Crystal record: RuCuAl2 (P63mc)

RuCuAl2 was built from IrCuAl2 (P63mc; itself made from IrAl3 by substitution) by replacing Ir by Ru.

We optimised the atoms and lattice with plane-wave r2SCAN in our DFT code, keeping the symmetry. For comparison we relaxed it with the hybrid HSE06 (our DFT code) and PBEsol (our DFT code).

Computing times, on virtual CPUs of a shared AMD EPYC server
Method | k-points | One run
r2SCAN (our DFT code) | 10×10×5 | 78 s on 1 CPU
PBEsol (our DFT code) | 10×10×5 | 31 s on 1 CPU
LAK (VASP) | 10×10×5 | not given
TM (VASP) | 10×10×5 | not given
HSE12s (our DFT code) | 8×8×4 | 60 s on 4 CPUs
HSE06 (our DFT code) | 8×8×4 | 45 s on 4 CPUs
One run is the wall time to compute the 8-atom cell from scratch, at fixed geometry with those k-points, plus any analysis of its bands, orbitals and charges, which differs between methods.

The resistivity is only the part that phonons cause in a perfect, ordered crystal, by the Boltzmann equation with harmonic phonons and no thermal expansion. In tests, half of 74 compounds measured 1.1 to 2 times r2SCAN's value, or 1.2 to 2.1 times PBEsol's, in part from their defects. A quarter measured more, carbides often several times as much, and a few about a third less than was computed. The mean over directions is the inverse of the mean conductivity, and is near a polycrystal's value. HSE06 tends to make a metal's bands too wide and its moments too large, so a GGA is often nearer to measurement.

Method | Formation energy (eV/atom) | Volume per atom (Å³) | Resistivity from phonons at 300 K (mean over directions), in μΩ cm | Bulk modulus (GPa)
r2SCAN | −0.330 | 14.33 | 23.8 | n/a
HSE06 | −0.374 | 14.40 | n/a | n/a
PBEsol | −0.292 | 14.22 | 24.3 | 148

It has no band gap in r2SCAN. It has none in HSE12s or HSE06 either.

At 0 K, r2SCAN finds no imaginary vibration in a supercell of 256 atoms.

The crystal is hexagonal (P63mc). Its primitive cell in fractional coordinates:
a, b, c = 4.149, 4.149, 7.692 Å; α, β, γ = 90°, 90°, 120°
Al 0 0 0.2948
Al 0 0 0.7948
Al 0.3333 0.6667 0.5657
Al 0.6667 0.3333 0.0657
Cu 0.6667 0.3333 0.4039
Cu 0.3333 0.6667 0.9039
Ru 0.3333 0.6667 0.2357
Ru 0.6667 0.3333 0.7357